Relaxed structures: Ba2LaCu3O7

In Ba2LaCu3O7, every Cu atom was replaced by Ni or Ag. Each began in the structure of Ba2LaCu3O7, and the atoms and the lattice relaxed within its symmetry.

Ba2LaAg3O7 (Pmmm), relaxed in PBE (Quantum ESPRESSO):
{"group": "Pmmm", "cell": {"a": 4.04, "b": 4.241, "c": 12.486}, "sites": [["Ag", "1f", 0.5, 0.5, 0], ["Ag", "2t", 0.5, 0.5, 0.3551], ["Ba", "2q", 0, 0, 0.1783], ["La", "1c", 0, 0, 0.5], ["O", "1b", 0.5, 0, 0], ["O", "2r", 0, 0.5, 0.3838], ["O", "2s", 0.5, 0, 0.3738], ["O", "2t", 0.5, 0.5, 0.1638]]}

Ba2LaAg3O7 (Pmmm), held on the lattice of Ba2LaCu3O7, relaxed in PBE (Quantum ESPRESSO):
{"group": "Pmmm", "cell": {"a": 3.898, "b": 3.977, "c": 11.915}, "sites": [["Ag", "1f", 0.5, 0.5, 0], ["Ag", "2t", 0.5, 0.5, 0.3584], ["Ba", "2q", 0, 0, 0.1806], ["La", "1c", 0, 0, 0.5], ["O", "1b", 0.5, 0, 0], ["O", "2r", 0, 0.5, 0.3756], ["O", "2s", 0.5, 0, 0.3702], ["O", "2t", 0.5, 0.5, 0.1678]]}
